Computed properties of BaPbSn2O6 (P4/mmm)

The starting structure is that of BaFeO3 (Pm-3m), with half of the Ba replaced by Pb and Fe replaced by Sn in one ordered arrangement.

VASP relaxed the cell in PBE, with PBE PAW potentials (O, Sn_d, Ba_sv, Pb_d), a 520 eV cutoff, Gaussian smearing of 0.02 eV. That geometry also served for the hybrid HSE06@PBE (GPAW).

Computing times, on virtual CPUs of a shared server
Method | k-points | One run
PBE (VASP) | 6×6×3 | not given
r2SCAN (VASP) | 6×6×3 | not given
HSE06@PBE (GPAW) | 3×3×2 | 2.3 min on 2 CPUs
One run is the wall time to compute the 10-atom cell from scratch, at fixed geometry with those k-points, plus any analysis of its bands, orbitals and charges, which differs between methods.

A machine-learned potential finds that this structure, once disturbed, distorts and gains at least 14 meV per atom. The HSE06@PBE k-mesh misses a band edge, which was reached by a step of 0.30 eV along the PBE bands. Spin-orbit coupling is left out of the properties listed below, though the crystal holds Pb.

Band gap (eV): PBE gives 0.70, HSE06@PBE gives 2.36
Formation energy (eV/atom): PBE gives −1.759
Volume per atom (Å³): PBE gives 14.37
Bulk modulus (GPa): PBE gives 139

In PBE the gap is indirect; the valence edge is mainly O p; the conduction edge is mainly Sn s.

At 0 K, PBE finds it unstable, with imaginary vibration at the zone centre (down to 81i cm⁻¹).

The crystal is tetragonal (P4/mmm). Its primitive cell in JSON:
{"lattice_angstrom": [[2.9409, 0.0, 2.9409], [2.9409, 0.0, -2.9409], [0.0, 8.3082, 0.0]], "species": ["O", "O", "O", "O", "O", "O", "Sn", "Sn", "Ba", "Pb"], "fractional": [[0.5, 0.5, 0.0], [0.0, 0.5, 0.2529], [0.5, 0.0, 0.2529], [0.5, 0.5, 0.5], [0.0, 0.5, 0.7471], [0.5, 0.0, 0.7471], [0.5, 0.5, 0.2528], [0.5, 0.5, 0.7472], [0.0, 0.0, 0.0], [0.0, 0.0, 0.5]]}